Computed properties of TaAlAs (I4mm)

This crystal was modelled from MoAlAs (I4mm; itself made from WSi2 by substitution) by replacing Mo by Ta.

We optimised the atoms and lattice with plane-wave PBEsol in VASP, keeping the symmetry. We then ran r2SCAN (GPAW) on the result. For comparison we relaxed it with the machine-learned potential PET-OMat-S.

Computing times, on virtual CPUs of a shared server
Method | k-points | One run
PBEsol (VASP) | 11×11×11 | not given
r2SCAN (GPAW) | 11×11×11 | 6.6 min on 2 CPUs
PET-OMat-S | n/a | under 1 s on 1 CPU
One run is the wall time to compute the 3-atom cell from scratch, at fixed geometry with those k-points, plus any analysis of its bands, orbitals and charges, which differs between methods.

The density of states is a broadened average over interpolated bands, and can be 20% or more from the value at the Fermi level itself. The Fermi velocity is from interpolated bands, which at times puts it 10 to 20% too low.

The crystal is tetragonal (I4mm). Its primitive cell in extended XYZ format, in Å:
3
Lattice="0 -3.3152 0 -3.3152 0 0 1.6576 -1.6576 -4.3437" pbc="T T T"
Al 0 -3.315 -2.873
As -1.658 -1.658 -1.393
Ta 0 -3.315 -0.077

Property | PBEsol | PET-OMat-S | r2SCAN
Formation energy (eV/atom) | −0.388 | −0.316 | n/a
Volume per atom (Å³) | 15.91 | 16.37 | n/a
Bulk modulus (GPa) | n/a | 142 | n/a
Density of states at E_F (states/eV per atom) | 0.25 | n/a | 0.23
Mean Fermi velocity (10⁵ m/s) | 5.9 | n/a | 6.5

It has no band gap in PBEsol, and the states at the Fermi level are mainly Ta d.

At 0 K, PET-OMat-S finds no imaginary vibration in a supercell of 24 atoms.